Orthorhombic InGaSbBi from first principles

InGaSbBi was built from In2SbBi (I-42d) by replacing 50% of the In by Ga in an ordered pattern.

Structure relaxed by r2SCAN in the program VASP. Also run on that structure: AM05 (Quantum ESPRESSO). Relaxed separately: PBEsol (GPAW) and the machine-learned potential MACE-MPA-0.

Computing times, on virtual CPUs of a shared Intel Xeon server
Method | k-points | One run
r2SCAN (VASP) | 7×7×7 | not given
r2SCAN (GPAW) | 7×7×7 | 13 min on 8 CPUs
PBEsol (GPAW) | 7×7×7 | 2.9 min on 8 CPUs
AM05 (Quantum ESPRESSO) | 7×7×7 | not given
rSCAN (VASP) | 7×7×7 | not given
v2-sregTM (VASP) | 7×7×7 | not given
HSE06 (VASP) | 6×6×6 | not given
MACE-MPA-0 | n/a | under 1 s on 1 CPU
One run is the wall time to compute the 8-atom cell from scratch, at fixed geometry with those k-points, plus any analysis of its bands, orbitals and charges, which differs between methods. HSE06 (VASP) takes its exact exchange from every second k-point along each axis.

The density of states is a broadened average over interpolated bands, and can be 20% or more from the value at the Fermi level itself.

Property | r2SCAN | PBEsol | MACE-MPA-0 | AM05
Formation energy (eV/atom) | −0.127 | −0.024 | −0.055 | n/a
Volume per atom (Å³) | 33.56 | 32.89 | 34.32 | n/a
Bulk modulus (GPa) | n/a | n/a | 41 | n/a
Density of states within 0.4 eV of E_F (states/eV per atom) | 0.06 | 0.09 | n/a | 0.10

It has no band gap in r2SCAN. It has none in HSE06 either.

At 0 K, MACE-MPA-0 finds no imaginary vibration in a supercell of 64 atoms. Its r2SCAN energy of mixing from In2SbBi and Ga2SbBi in the I-42d structure is +16 meV/atom.

The crystal is orthorhombic, I212121 (No. 24), with a = 6.439 Å, b = 6.440 Å, c = 12.950 Å. Its sites are In 4a (0.759, 0, 1/4); Ga 4b (1/4, 0.010, 0); Sb 4c (0, 1/4, 0.1165); Bi 4c (0, 1/4, 0.6166).